Relaxed structures: KNbO3

In KNbO3, every O atom was replaced by S or Se. Each began in the structure of KNbO3, and the atoms and the lattice relaxed within its symmetry.

KNbS3 (R3m), unstable to distortion according to a learned potential, relaxed in r2SCAN (VASP):
{"group": "R3m", "cell": {"a": 6.897, "c": 8.69}, "sites": [["K", "3a", 0, 0, 0.4852], ["Nb", "3a", 0, 0, 0.0288], ["S", "9b", 0.0075, 0.5037, 0.4765]]}

KNbS3 (R3m), unstable to distortion according to a learned potential, relaxed in LDA (SIESTA):
{"group": "R3m", "cell": {"a": 6.78, "c": 8.398}, "sites": [["K", "3a", 0, 0, 0.4838], ["Nb", "3a", 0, 0, 0.0212], ["S", "9b", 0.0108, 0.5054, 0.4795]]}

KNbSe3 (R3m), unstable to distortion according to a learned potential, relaxed in LDA (Quantum ESPRESSO):
{"group": "R3m", "cell": {"a": 7.068, "c": 8.84}, "sites": [["K", "3a", 0, 0, 0.4776], ["Nb", "3a", 0, 0, 0.0288], ["Se", "9b", 0.0171, 0.5085, 0.4791]]}
